Relaxed structures: InSb

A uniaxial stress strained InSb along [001]. Positive strain is tensile. Indices refer to the conventional cell of the ordered crystal (Pmna). The atoms and the rest of the lattice relaxed, so that the only stress is the imposed one.

InSb (Pmna), -3% uniaxial strain along [001], relaxed in r2SCAN:
{"group": "Pmna", "cell": {"a": 5.898, "b": 24.614, "c": 3.064}, "sites": [["In", "4h", 0, 0.0627, 0.0106], ["In", "4h", 0, 0.1878, 0.0041], ["Sb", "4h", 0, 0.3128, 0.1282], ["Sb", "4h", 0, 0.4367, 0.8985]]}

InSb (Pmna), -3% uniaxial strain along [001], relaxed in PBEsol:
{"group": "Pmna", "cell": {"a": 5.81, "b": 24.377, "c": 3.04}, "sites": [["In", "4h", 0, 0.0626, 0.0105], ["In", "4h", 0, 0.1873, 0.9938], ["Sb", "4h", 0, 0.3126, 0.1151], ["Sb", "4h", 0, 0.4367, 0.9062]]}

InSb (Pmna), -3% uniaxial strain along [001], relaxed in HSE06:
{"group": "Pmna", "cell": {"a": 5.855, "b": 24.632, "c": 3.06}, "sites": [["In", "4h", 0, 0.0632, 0.0107], ["In", "4h", 0, 0.1891, 0.9944], ["Sb", "4h", 0, 0.3144, 0.1199], ["Sb", "4h", 0, 0.4369, 0.9018]]}

InSb (Pmna), -1.5% uniaxial strain along [001], relaxed in r2SCAN:
{"group": "Pmna", "cell": {"a": 5.86, "b": 24.591, "c": 3.111}, "sites": [["In", "4h", 0, 0.0628, 0.0087], ["In", "4h", 0, 0.1871, 0.003], ["Sb", "4h", 0, 0.312, 0.1282], ["Sb", "4h", 0, 0.437, 0.9008]]}

InSb (Pmna), -1.5% uniaxial strain along [001], relaxed in PBEsol:
{"group": "Pmna", "cell": {"a": 5.774, "b": 24.341, "c": 3.087}, "sites": [["In", "4h", 0, 0.0628, 0.0102], ["In", "4h", 0, 0.1865, 0.9916], ["Sb", "4h", 0, 0.3119, 0.1107], ["Sb", "4h", 0, 0.4365, 0.9087]]}

InSb (Pmna), -1.5% uniaxial strain along [001], relaxed in HSE06:
{"group": "Pmna", "cell": {"a": 5.831, "b": 24.594, "c": 3.107}, "sites": [["In", "4h", 0, 0.0635, 0.0089], ["In", "4h", 0, 0.1885, 0.991], ["Sb", "4h", 0, 0.314, 0.1158], ["Sb", "4h", 0, 0.4364, 0.9031]]}

InSb (Pmna), +1.5% uniaxial strain along [001], relaxed in r2SCAN:
{"group": "Pmna", "cell": {"a": 5.78, "b": 24.528, "c": 3.206}, "sites": [["In", "4h", 0, 0.0629, 0.0089], ["In", "4h", 0, 0.1854, 0.9976], ["Sb", "4h", 0, 0.3109, 0.1155], ["Sb", "4h", 0, 0.4362, 0.9061]]}

InSb (Pmna), +1.5% uniaxial strain along [001], relaxed in PBEsol:
{"group": "Pmna", "cell": {"a": 5.691, "b": 24.288, "c": 3.181}, "sites": [["In", "4h", 0, 0.0627, 0.0089], ["In", "4h", 0, 0.185, 0.9915], ["Sb", "4h", 0, 0.3105, 0.1002], ["Sb", "4h", 0, 0.4361, 0.9143]]}

InSb (Pmna), +1.5% uniaxial strain along [001], relaxed in HSE06:
{"group": "Pmna", "cell": {"a": 5.764, "b": 24.506, "c": 3.202}, "sites": [["In", "4h", 0, 0.0637, 0.0104], ["In", "4h", 0, 0.1867, 0.9891], ["Sb", "4h", 0, 0.3129, 0.1086], ["Sb", "4h", 0, 0.436, 0.9071]]}

InSb (Pmna), +3% uniaxial strain along [001], relaxed in r2SCAN:
{"group": "Pmna", "cell": {"a": 5.748, "b": 24.414, "c": 3.254}, "sites": [["In", "4h", 0, 0.0624, 0.0072], ["In", "4h", 0, 0.185, 0.9972], ["Sb", "4h", 0, 0.3103, 0.1131], ["Sb", "4h", 0, 0.4367, 0.9081]]}

InSb (Pmna), +3% uniaxial strain along [001], relaxed in PBEsol:
{"group": "Pmna", "cell": {"a": 5.654, "b": 24.194, "c": 3.228}, "sites": [["In", "4h", 0, 0.0623, 0.0076], ["In", "4h", 0, 0.1845, 0.9908], ["Sb", "4h", 0, 0.3099, 0.095], ["Sb", "4h", 0, 0.4361, 0.917]]}

InSb (Pmna), +3% uniaxial strain along [001], relaxed in HSE06:
{"group": "Pmna", "cell": {"a": 5.724, "b": 24.41, "c": 3.249}, "sites": [["In", "4h", 0, 0.0631, 0.0087], ["In", "4h", 0, 0.1862, 0.9894], ["Sb", "4h", 0, 0.3121, 0.1058], ["Sb", "4h", 0, 0.4364, 0.908]]}

InSb (Pmna), +3% uniaxial strain along [001], other dimensions held, relaxed in r2SCAN:
{"group": "Pmna", "cell": {"a": 5.811, "b": 24.545, "c": 3.254}, "sites": [["In", "4h", 0, 0.0628, 0.0092], ["In", "4h", 0, 0.1857, 0.9976], ["Sb", "4h", 0, 0.3114, 0.1172], ["Sb", "4h", 0, 0.4366, 0.9053]]}

InSb (Pmna), +3% uniaxial strain along [001], other dimensions held, relaxed in PBEsol:
{"group": "Pmna", "cell": {"a": 5.732, "b": 24.303, "c": 3.228}, "sites": [["In", "4h", 0, 0.0627, 0.0105], ["In", "4h", 0, 0.1854, 0.9895], ["Sb", "4h", 0, 0.3111, 0.1031], ["Sb", "4h", 0, 0.4364, 0.9115]]}

InSb (Pmna), +3% uniaxial strain along [001], other dimensions held, relaxed in HSE06:
{"group": "Pmna", "cell": {"a": 5.789, "b": 24.519, "c": 3.249}, "sites": [["In", "4h", 0, 0.0637, 0.012], ["In", "4h", 0, 0.1871, 0.9861], ["Sb", "4h", 0, 0.3135, 0.1098], ["Sb", "4h", 0, 0.4359, 0.905]]}
